Relaxed structures: TiRu3Al2

The outermost plane of Al on both faces of a (010) film of TiRu3Al2 was replaced by Ga, Ge or Ag. The film has 12 atoms in its cell. They relaxed, at the in-plane lattice that an earlier step gave it.

A (010) film of TiRu3Al2, about 13 Å thick ({110} on the underlying cubic axes), relaxed in PBEsol (our DFT code):
12
Lattice="3.0199 0 0 0 4.2303 0 0 0 23.6184" pbc="T T F"
Ru 1.51 0 6.577
Al 0 2.115 6.555
Ti 0 0 8.627
Ru 1.51 2.115 8.657
Al 0 2.115 10.732
Ru 1.51 0 10.796
Ru 1.51 2.115 12.822
Al 0 0 12.887
Ru 1.51 0 14.961
Ti 0 2.115 14.991
Ru 1.51 2.115 17.042
Al 0 0 17.063

A (010) film of TiRu3Al2, about 13 Å thick ({110} on the underlying cubic axes), relaxed in r2SCAN (VASP):
12
Lattice="3.0199 0 0 0 4.2303 0 0 0 23.6184" pbc="T T F"
Ru 1.51 0 6.517
Al 0 2.115 6.533
Ti 0 0 8.603
Ru 1.51 2.115 8.634
Al 0 2.115 10.727
Ru 1.51 0 10.79
Ru 1.51 2.115 12.828
Al 0 0 12.891
Ru 1.51 0 14.984
Ti 0 2.115 15.015
Al 0 0 17.085
Ru 1.51 2.115 17.102

A (010) film of TiRu3Al2, about 13 Å thick ({110} on the underlying cubic axes), with Ga for the outermost Al, relaxed in PBEsol (our DFT code):
12
Lattice="3.0199 0 0 0 4.2303 0 0 0 23.5065" pbc="T T F"
Ru 1.51 0 6.528
Ga 0 2.115 6.463
Ti 0 0 8.571
Ru 1.51 2.115 8.605
Ru 1.51 0 10.743
Al 0 2.115 10.673
Al 0 0 12.833
Ru 1.51 2.115 12.764
Ru 1.51 0 14.901
Ti 0 2.115 14.935
Ga 0 0 17.043
Ru 1.51 2.115 16.978

A (010) film of TiRu3Al2, about 13 Å thick ({110} on the underlying cubic axes), with Ga for the outermost Al, relaxed in r2SCAN (VASP):
12
Lattice="3.0199 0 0 0 4.2303 0 0 0 23.5065" pbc="T T F"
Ga 0 2.115 6.434
Ru 1.51 0 6.476
Ti 0 0 8.551
Ru 1.51 2.115 8.584
Ru 1.51 0 10.737
Al 0 2.115 10.67
Al 0 0 12.836
Ru 1.51 2.115 12.769
Ru 1.51 0 14.922
Ti 0 2.115 14.956
Ru 1.51 2.115 17.031
Ga 0 0 17.073

A (010) film of TiRu3Al2, about 13 Å thick ({110} on the underlying cubic axes), with Ge for the outermost Al, relaxed in PBEsol (our DFT code):
12
Lattice="3.0199 0 0 0 4.2303 0 0 0 23.5065" pbc="T T F"
Ru 1.51 0 6.501
Ge 0 2.115 6.502
Ti 0 0 8.609
Ru 1.51 2.115 8.568
Ru 1.51 0 10.729
Al 0 2.115 10.675
Al 0 0 12.831
Ru 1.51 2.115 12.778
Ru 1.51 0 14.939
Ti 0 2.115 14.897
Ge 0 0 17.004
Ru 1.51 2.115 17.006

A (010) film of TiRu3Al2, about 13 Å thick ({110} on the underlying cubic axes), with Ge for the outermost Al, relaxed in r2SCAN (VASP):
12
Lattice="3.0199 0 0 0 4.2303 0 0 0 23.5065" pbc="T T F"
Ru 1.51 0 6.449
Ge 0 2.115 6.473
Ru 1.51 2.115 8.544
Ti 0 0 8.589
Ru 1.51 0 10.716
Al 0 2.115 10.676
Al 0 0 12.831
Ru 1.51 2.115 12.79
Ti 0 2.115 14.918
Ru 1.51 0 14.963
Ge 0 0 17.034
Ru 1.51 2.115 17.057

A (010) film of TiRu3Al2, about 13 Å thick ({110} on the underlying cubic axes), with Ag for the outermost Al, relaxed in PBEsol (our DFT code):
12
Lattice="3.0199 0 0 0 4.2303 0 0 0 23.5065" pbc="T T F"
Ag 0 2.115 6.053
Ru 1.51 0 6.723
Ru 1.51 2.115 8.514
Ti 0 0 8.666
Al 0 2.115 10.628
Ru 1.51 0 10.777
Ru 1.51 2.115 12.729
Al 0 0 12.879
Ti 0 2.115 14.841
Ru 1.51 0 14.993
Ru 1.51 2.115 16.783
Ag 0 0 17.454

A (010) film of TiRu3Al2, about 13 Å thick ({110} on the underlying cubic axes), with Ag for the outermost Al, relaxed in r2SCAN (VASP):
12
Lattice="3.0199 0 0 0 4.2303 0 0 0 23.5065" pbc="T T F"
Ag 0 2.115 5.966
Ru 1.51 0 6.67
Ru 1.51 2.115 8.502
Ti 0 0 8.639
Al 0 2.115 10.63
Ru 1.51 0 10.767
Ru 1.51 2.115 12.74
Al 0 0 12.876
Ti 0 2.115 14.867
Ru 1.51 0 15.004
Ru 1.51 2.115 16.837
Ag 0 0 17.54
